Magnetic moments of Tm2PtCrO6 (P21/c)

The starting structure is that of Ca2NiOsO6 (P21/c), with Ca replaced by Tm, Ni replaced by Cr, and Os replaced by Pt.

Method
VASP relaxed the atoms and the lattice in PBE+U, with PBE PAW potentials (O, Cr_pv, Tm_3, Pt), a 520 eV cutoff, Gaussian smearing of 0.05 eV, U = 3.7 eV on Cr d and 5×4×3 k-points along the computed cell's own vectors. r2SCAN was run once at that geometry, with no U, from the same starting spins. Its potential for Cr has the 3p shell in the core. The spins are collinear and spin–orbit coupling is left out, so no moment has an orbital part. An atom's moment is the part within a sphere round it, so the atoms' moments needn't add up to the cell's. In a test, such moments on V to Ni lay typically 0.2 to 0.4 μB from measured ordered moments. In a test, a search of spin orders like the one below ended with antiparallel spins for three in four known antiferromagnets, and with parallel ones for seven in eight ferromagnets.

Computing times, on virtual CPUs of a shared Intel Xeon server
Method | k-points | Work | Runs | Total CPU time
PBE+U (VASP) | 5×4×3 | 1 cell of 20 atoms, relaxed | 3 | 83 min
r2SCAN (VASP) | 5×4×3 | 1 cell of 20 atoms, fixed geometry | 1 | 54 min
A total includes any relaxation, mostly from another method's geometry, and further runs for band edges, spin states, other properties or references, whose cells and meshes can differ.

The 4f electrons of Tm are frozen in the core, as in Tm³⁺, so no computed moment includes theirs. By Hund's rules the free ion has 7 μB, from spin and orbit together, and a crystal's field can lower that. The PBE+U formation energy is against the pure elements, each relaxed by the same method but with no U on Cr. It includes the fitted corrections of Wang et al. (2021) that the Materials Project uses: −0.687 eV for each O and −1.999 eV for each Cr. In a test on known compounds, such values lay typically 0.05 eV per atom from measured enthalpies, and over 0.18 in one case of ten. It doesn't show whether the crystal is stable against other compounds.

Results
Property | Method and value
Net spin moment of the 20-atom cell, without the 4f electrons of Tm | PBE+U gives 4.00 μB, r2SCAN gives 4.00 μB
Formation energy | PBE+U gives −2.754 eV/atom
Volume | PBE+U gives 11.61 Å³ per atom

In PBE+U the state given has antiparallel spins that don't cancel, and a gap at the computed k-points. Its spins started with sizes of 4 μB on Cr. The crystal was first relaxed from a start with parallel spins, and one other pattern of signs was then tried at that geometry. The first state is the one given. The other had antiparallel spins that cancel, and lay 10 meV per atom of Cr above it. An order that wasn't tried may lie lower. The relaxation kept the symmetry of the atoms and their starting spins. Any distortions of under 0.02 Å were then averaged out.

Structure
The crystal is monoclinic (P21/c). Its 20-atom cell in extended XYZ format, in Å:
20
Lattice="5.3015 0 -0.1092 0 5.9002 0 -5.4177 0 7.5354" pbc="T T T"
O 1.573 3.886 3.204
O 1.02 0.936 0.455
O -1.689 2.014 4.223
O -1.136 4.964 6.971
O -0.966 4.78 4.172
O -1.859 1.83 7.022
O 0.85 1.12 3.254
O 1.743 4.07 0.405
O -0.778 3.292 1.863
O 3.37 0.342 1.795
O -3.486 5.558 5.631
O 0.661 2.608 5.563
Cr 2.651 0 -0.055
Cr -0.058 2.95 3.713
Tm 0.108 5.388 1.86
Tm 2.485 2.438 1.798
Tm -0.224 0.512 5.566
Tm -2.601 3.462 5.628
Pt -2.709 0 3.768
Pt 0 2.95 0

Spin moments in μB, without the 4f electrons of Tm, in the same order of atoms:
PBE+U: −0.12 −0.12 −0.12 −0.12 −0.02 −0.02 −0.02 −0.02 −0.02 −0.02 −0.02 −0.02 2.81 2.81 −0.01 −0.01 −0.01 −0.01 −0.53 −0.53
r2SCAN: −0.11 −0.11 −0.11 −0.11 −0.01 −0.01 −0.01 −0.01 0.00 0.00 0.00 0.00 2.71 2.71 0.00 0.00 0.00 0.00 −0.53 −0.53